Relaxed structures: Mg5Zn

One point defect at a time was put into Mg5Zn: Mg vacancy (site 2 of 3); O interstitial; H interstitial. The perfect cell has 54 atoms. Its lattice was held, and the atoms relaxed.

Mg5Zn (P4/mmm), relaxed in r2SCAN:
{"group": "P4/mmm", "cell": {"a": 3.162, "c": 12.57}, "sites": [["Mg", "1a", 0, 0, 0], ["Mg", "2g", 0, 0, 0.3641], ["Mg", "2h", 0.5, 0.5, 0.1833], ["Zn", "1d", 0.5, 0.5, 0.5]]}

Mg5Zn (P4/mmm), relaxed in PBEsol:
{"group": "P4/mmm", "cell": {"a": 3.157, "c": 12.565}, "sites": [["Mg", "1a", 0, 0, 0], ["Mg", "2g", 0, 0, 0.3636], ["Mg", "2h", 0.5, 0.5, 0.1831], ["Zn", "1d", 0.5, 0.5, 0.5]]}

A neutral Mg vacancy (site 2 of 3) in Mg5Zn (P4/mmm), 54-atom cell, relaxed in r2SCAN:
{"group": "P4mm", "cell": {"a": 9.487, "c": 12.57}, "sites": [["Mg", "1a", 0, 0, 0.0047], ["Mg", "1a", 0, 0, 0.6498], ["Mg", "1b", 0.5, 0.5, 0.188], ["Mg", "1b", 0.5, 0.5, 0.813], ["Mg", "4d", 0.1663, 0.1663, 0.1859], ["Mg", "4d", 0.1678, 0.1678, 0.8204], ["Mg", "4d", 0.3292, 0.3292, 0.6316], ["Mg", "4d", 0.3301, 0.3301, 0.3688], ["Mg", "4d", 0.334, 0.334, 0.0007], ["Mg", "4e", 0, 0.3273, 0.6351], ["Mg", "4e", 0, 0.3342, 0.0019], ["Mg", "4e", 0, 0.3346, 0.3619], ["Mg", "4f", 0.1666, 0.5, 0.815], ["Mg", "4f", 0.1685, 0.5, 0.184], ["Zn", "1b", 0.5, 0.5, 0.4999], ["Zn", "4d", 0.1447, 0.1447, 0.4888], ["Zn", "4f", 0.1598, 0.5, 0.5019]]}

A neutral Mg vacancy (site 2 of 3) in Mg5Zn (P4/mmm), 54-atom cell, relaxed in PBEsol:
{"group": "P4mm", "cell": {"a": 9.47, "c": 12.565}, "sites": [["Mg", "1a", 0, 0, 0.0043], ["Mg", "1a", 0, 0, 0.6509], ["Mg", "1b", 0.5, 0.5, 0.1886], ["Mg", "1b", 0.5, 0.5, 0.8124], ["Mg", "4d", 0.1659, 0.1659, 0.1862], ["Mg", "4d", 0.168, 0.168, 0.8207], ["Mg", "4d", 0.329, 0.329, 0.6311], ["Mg", "4d", 0.3301, 0.3301, 0.369], ["Mg", "4d", 0.3342, 0.3342, 0.0007], ["Mg", "4e", 0, 0.3271, 0.6352], ["Mg", "4e", 0, 0.334, 0.3613], ["Mg", "4e", 0, 0.3343, 0.002], ["Mg", "4f", 0.1669, 0.5, 0.8149], ["Mg", "4f", 0.1686, 0.5, 0.184], ["Zn", "1b", 0.5, 0.5, 0.5], ["Zn", "4d", 0.1438, 0.1438, 0.4887], ["Zn", "4f", 0.1587, 0.5, 0.5016]]}

A neutral O interstitial in Mg5Zn (P4/mmm), 54-atom cell, relaxed in r2SCAN:
{"group": "P4mm", "cell": {"a": 9.487, "c": 12.57}, "sites": [["Mg", "1a", 0, 0, 0.3643], ["Mg", "1a", 0, 0, 0.6412], ["Mg", "1a", 0, 0, 0.9927], ["Mg", "1b", 0.5, 0.5, 0.1828], ["Mg", "1b", 0.5, 0.5, 0.8165], ["Mg", "4d", 0.1633, 0.1633, 0.8169], ["Mg", "4d", 0.1661, 0.1661, 0.181], ["Mg", "4d", 0.3324, 0.3324, 0.6371], ["Mg", "4d", 0.3325, 0.3325, 0.9985], ["Mg", "4d", 0.333, 0.333, 0.3648], ["Mg", "4e", 0, 0.3326, 0.3651], ["Mg", "4e", 0, 0.3365, 0.0015], ["Mg", "4e", 0, 0.3373, 0.6336], ["Mg", "4f", 0.1657, 0.5, 0.8175], ["Mg", "4f", 0.1678, 0.5, 0.1839], ["O", "1a", 0, 0, 0.8143], ["Zn", "1b", 0.5, 0.5, 0.5021], ["Zn", "4d", 0.1652, 0.1652, 0.5026], ["Zn", "4f", 0.169, 0.5, 0.4989]]}

A neutral O interstitial in Mg5Zn (P4/mmm), 54-atom cell, relaxed in PBEsol:
{"group": "P4mm", "cell": {"a": 9.47, "c": 12.565}, "sites": [["Mg", "1a", 0, 0, 0.3636], ["Mg", "1a", 0, 0, 0.6408], ["Mg", "1a", 0, 0, 0.9935], ["Mg", "1b", 0.5, 0.5, 0.183], ["Mg", "1b", 0.5, 0.5, 0.8164], ["Mg", "4d", 0.1641, 0.1641, 0.8171], ["Mg", "4d", 0.1662, 0.1662, 0.1809], ["Mg", "4d", 0.3325, 0.3325, 0.6371], ["Mg", "4d", 0.3328, 0.3328, 0.9988], ["Mg", "4d", 0.3331, 0.3331, 0.3647], ["Mg", "4e", 0, 0.3326, 0.3648], ["Mg", "4e", 0, 0.3361, 0.0013], ["Mg", "4e", 0, 0.337, 0.6341], ["Mg", "4f", 0.166, 0.5, 0.8176], ["Mg", "4f", 0.1678, 0.5, 0.1838], ["O", "1a", 0, 0, 0.814], ["Zn", "1b", 0.5, 0.5, 0.502], ["Zn", "4d", 0.1651, 0.1651, 0.5023], ["Zn", "4f", 0.1685, 0.5, 0.4991]]}

A neutral H interstitial in Mg5Zn (P4/mmm), 54-atom cell, relaxed in r2SCAN:
{"group": "Pmm2", "cell": {"a": 9.487, "b": 9.487, "c": 12.57}, "sites": [["H", "1c", 0.5, 0, 0.7311], ["Mg", "1a", 0, 0, 0.0025], ["Mg", "1a", 0, 0, 0.3678], ["Mg", "1a", 0, 0, 0.6352], ["Mg", "1d", 0.5, 0.5, 0.1839], ["Mg", "1d", 0.5, 0.5, 0.8207], ["Mg", "2e", 0.333, 0, 0.0022], ["Mg", "2e", 0.3336, 0, 0.3674], ["Mg", "2e", 0.3343, 0, 0.6349], ["Mg", "2f", 0.1659, 0.5, 0.1841], ["Mg", "2f", 0.1671, 0.5, 0.8202], ["Mg", "2g", 0, 0.3331, 0.002], ["Mg", "2g", 0, 0.334, 0.3645], ["Mg", "2g", 0, 0.334, 0.6384], ["Mg", "2h", 0.5, 0.1664, 0.1846], ["Mg", "2h", 0.5, 0.168, 0.8202], ["Mg", "4i", 0.1658, 0.1668, 0.8187], ["Mg", "4i", 0.1666, 0.1663, 0.185], ["Mg", "4i", 0.3328, 0.3343, 0.3633], ["Mg", "4i", 0.3328, 0.3328, 0.0023], ["Mg", "4i", 0.3337, 0.3347, 0.6389], ["Zn", "1d", 0.5, 0.5, 0.4998], ["Zn", "2f", 0.1672, 0.5, 0.5014], ["Zn", "2h", 0.5, 0.1729, 0.5], ["Zn", "4i", 0.168, 0.1707, 0.5016]]}

A neutral H interstitial in Mg5Zn (P4/mmm), 54-atom cell, relaxed in PBEsol:
{"group": "Pmm2", "cell": {"a": 9.47, "b": 9.47, "c": 12.565}, "sites": [["H", "1c", 0.5, 0, 0.7312], ["Mg", "1a", 0, 0, 0.0023], ["Mg", "1a", 0, 0, 0.3673], ["Mg", "1a", 0, 0, 0.6355], ["Mg", "1d", 0.5, 0.5, 0.1841], ["Mg", "1d", 0.5, 0.5, 0.8209], ["Mg", "2e", 0.3332, 0, 0.002], ["Mg", "2e", 0.3333, 0, 0.6342], ["Mg", "2e", 0.3334, 0, 0.3674], ["Mg", "2f", 0.1659, 0.5, 0.1838], ["Mg", "2f", 0.1673, 0.5, 0.8204], ["Mg", "2g", 0, 0.333, 0.0019], ["Mg", "2g", 0, 0.3341, 0.6393], ["Mg", "2g", 0, 0.3344, 0.3636], ["Mg", "2h", 0.5, 0.1663, 0.1846], ["Mg", "2h", 0.5, 0.1693, 0.8211], ["Mg", "4i", 0.1662, 0.1666, 0.8187], ["Mg", "4i", 0.1667, 0.1662, 0.1849], ["Mg", "4i", 0.3327, 0.3329, 0.0026], ["Mg", "4i", 0.3328, 0.3344, 0.3631], ["Mg", "4i", 0.3337, 0.3344, 0.6391], ["Zn", "1d", 0.5, 0.5, 0.5], ["Zn", "2f", 0.1664, 0.5, 0.5016], ["Zn", "2h", 0.5, 0.1728, 0.4999], ["Zn", "4i", 0.1669, 0.1717, 0.5014]]}
